Relaxed structures: Ba2ZrNbO6

One point defect at a time was put into Ba2ZrNbO6: O vacancy (next to 1 Nb and 1 Zr); Ba vacancy; Nb interstitial. The perfect cell has 30 atoms. Its lattice was held, and the atoms relaxed.

A neutral O vacancy (next to 1 Nb and 1 Zr) in Ba2ZrNbO6 (P4/mmm), 30-atom cell, relaxed in PBEsol (VASP):
{"group": "Cmm2", "cell": {"a": 5.833, "b": 17.5, "c": 8.266}, "sites": [["Ba", "2b", 0, 0.5, 0.2536], ["Ba", "2b", 0, 0.5, 0.7446], ["Ba", "4e", 0, 0.1675, 0.746], ["Ba", "4e", 0, 0.1682, 0.2528], ["Nb", "2a", 0, 0, 0.4971], ["Nb", "4e", 0, 0.3338, 0.4998], ["O", "2a", 0, 0, 0.7463], ["O", "4c", 0.25, 0.25, 0.504], ["O", "4c", 0.25, 0.25, 0.9953], ["O", "4e", 0, 0.3308, 0.2554], ["O", "4e", 0, 0.3362, 0.7453], ["O", "8f", 0.2483, 0.0829, 0.0065], ["O", "8f", 0.2492, 0.0829, 0.4959], ["Zr", "2a", 0, 0, 0.9954], ["Zr", "4e", 0, 0.3335, 0.0001]]}

A neutral Ba vacancy in Ba2ZrNbO6 (P4/mmm), 30-atom cell, relaxed in PBEsol (VASP):
{"group": "Cmm2", "cell": {"a": 5.833, "b": 17.5, "c": 8.266}, "sites": [["Ba", "2b", 0, 0.5, 0.7501], ["Ba", "4e", 0, 0.1662, 0.2579], ["Ba", "4e", 0, 0.1678, 0.7526], ["Nb", "2a", 0, 0, 0.5004], ["Nb", "4e", 0, 0.3363, 0.5013], ["O", "2a", 0, 0, 0.2622], ["O", "2a", 0, 0, 0.7355], ["O", "4c", 0.25, 0.25, 0.001], ["O", "4c", 0.25, 0.25, 0.4976], ["O", "4e", 0, 0.3288, 0.2606], ["O", "4e", 0, 0.3302, 0.7389], ["O", "8f", 0.2422, 0.0854, 0.9817], ["O", "8f", 0.2477, 0.0854, 0.5062], ["Zr", "2a", 0, 0, 0.0119], ["Zr", "4e", 0, 0.3362, 0.0081]]}

A neutral Nb interstitial in Ba2ZrNbO6 (P4/mmm), 30-atom cell, relaxed in PBEsol (VASP):
31
Lattice="-4.1248 -4.1248 0 0 0 -8.2664 4.1248 -8.2495 0" pbc="T T T"
O 2.129 -8.25 -8.252
O -0.068 -8.133 -6.193
Ba -1.996 -6.187 -6.177
Ba 1.638 -6.205 -6.186
O -3.924 -4.241 -6.193
O 0.067 -4.125 -6.163
Ba -1.505 -2.044 -6.186
Nb 0.067 -10.312 -6.041
O -2.024 -8.278 -4.099
Nb 0.041 -8.312 -4.144
O 2.129 -8.25 -4.129
O 0 -6.186 -4.124
Nb -4.033 -4.062 -4.144
O -1.968 -4.097 -4.099
Nb 0.067 -4.125 -4.104
O 0.133 -2.063 -4.124
O 0.067 -10.312 -3.859
O 0.072 -8.212 -2.112
Ba -1.996 -6.187 -2.124
Ba 2.096 -6.217 -2.104
O -4.064 -4.162 -2.112
O 0.067 -4.125 -2.124
Ba -1.962 -2.033 -2.104
Zr 0.04 -8.257 -0.05
O 2.107 -4.224 -0.059
Zr -4.032 -4.118 -0.05
Zr 0.067 -4.125 -0.055
O -1.974 -4.026 -0.059
O 0.067 -10.312 -0.027
O -0.052 -6.187 -0.025
O 0.185 -2.062 -0.025
